Magnetic moments of CdFeBO4 (Pnma)

The starting structure is that of MgAlBO4 (Pnma), with Al replaced by Fe, and Mg replaced by Cd.

VASP relaxed the atoms and the lattice in PBE+U, with PBE PAW potentials (B, O, Fe_pv, Cd), a 520 eV cutoff, Gaussian smearing of 0.05 eV, U = 5.3 eV on Fe d and 2×4×5 k-points along the computed cell's own vectors. r2SCAN was run once at that geometry, with no U, from the same starting spins. The spins are collinear and spin–orbit coupling is left out, so no moment has an orbital part. An atom's moment is the part within a sphere round it, so the atoms' moments needn't add up to the cell's. In a test, such moments on V to Ni lay typically 0.2 to 0.4 μB from measured ordered moments. In a test, a search of spin orders like the one below ended with antiparallel spins for three in four known antiferromagnets, and with parallel ones for seven in eight ferromagnets.

Computing times, on virtual CPUs of a shared Intel Xeon server
Method | k-points | Work | Runs | Total CPU time
PBE+U (VASP) | 2×4×5 | 1 cell of 28 atoms, relaxed | 6 | 2.7 h
r2SCAN (VASP) | 2×4×5 | 1 cell of 28 atoms, fixed geometry | 1 | 58 min
A total includes any relaxation, mostly from another method's geometry, and further runs for band edges, spin states, other properties or references, whose cells and meshes can differ.

The PBE+U formation energy is against the pure elements, each relaxed by the same method but with no U on Fe. It includes the fitted corrections of Wang et al. (2021) that the Materials Project uses: −0.687 eV for each O and −2.256 eV for each Fe. In a test on known compounds, such values lay typically 0.05 eV per atom from measured enthalpies, and over 0.18 in one case of ten. It doesn't show whether the crystal is stable against other compounds.

The crystal is orthorhombic (Pnma). Its 28-atom cell in JSON:
{"lattice_angstrom": [[10.9689, 0.0, 0.0], [0.0, 6.1907, 0.0], [0.0, 0.0, 4.5476]], "species": ["B", "B", "B", "B", "O", "O", "O", "O", "O", "O", "O", "O", "O", "O", "O", "O", "O", "O", "O", "O", "Fe", "Fe", "Fe", "Fe", "Cd", "Cd", "Cd", "Cd"], "fractional": [[0.5821, 0.25, 0.0915], [0.4179, 0.75, 0.9085], [0.0821, 0.25, 0.4085], [0.9179, 0.75, 0.5915], [0.3586, 0.5543, 0.7739], [0.1414, 0.4457, 0.2739], [0.6414, 0.0543, 0.2261], [0.8586, 0.9457, 0.7261], [0.1414, 0.0543, 0.2739], [0.6414, 0.4457, 0.2261], [0.3586, 0.9457, 0.7739], [0.8586, 0.5543, 0.7261], [0.925, 0.75, 0.2738], [0.575, 0.25, 0.7738], [0.075, 0.25, 0.7262], [0.425, 0.75, 0.2262], [0.5464, 0.75, 0.7527], [0.9536, 0.25, 0.2527], [0.4536, 0.25, 0.2473], [0.0464, 0.75, 0.7473], [0.5, 0.5, 0.5], [0.0, 0.5, 0.0], [0.5, 0.0, 0.5], [0.0, 0.0, 0.0], [0.2222, 0.75, 0.4726], [0.2778, 0.25, 0.9726], [0.7778, 0.25, 0.5274], [0.7222, 0.75, 0.0274]]}

Spin moments in μB, in the same order of atoms:
PBE+U: 0.00 0.00 0.00 0.00 0.08 −0.08 −0.08 0.08 0.08 0.08 −0.08 −0.08 0.00 0.00 0.00 0.00 0.00 0.00 0.00 0.00 4.28 −4.28 −4.28 4.28 0.00 0.00 0.00 0.00
r2SCAN: 0.00 0.00 0.00 0.00 0.09 −0.09 −0.09 0.09 0.09 0.09 −0.09 −0.09 0.00 0.00 0.00 0.00 0.00 0.00 0.00 0.00 4.10 −4.10 −4.10 4.10 0.00 0.00 0.00 0.00

Property | Method and value
Net spin moment of the 28-atom cell | PBE+U gives 0.00 μB, r2SCAN gives 0.00 μB
Formation energy | PBE+U gives −2.034 eV/atom
Volume | PBE+U gives 11.03 Å³ per atom

In PBE+U the state given has antiparallel spins that cancel, and a gap at the computed k-points. Its spins started with sizes of 5 μB on Fe. The crystal was first relaxed from a start with parallel spins, and two other patterns of signs were then tried at that geometry. The lower lay 28 meV per atom of Fe below the first state, so it was relaxed in its turn and is the one given. The first had parallel spins, with a net moment of 20.00 μB for this cell. An order that wasn't tried may lie lower. The relaxation kept the symmetry of the atoms and their starting spins. Any distortions of under 0.02 Å were then averaged out.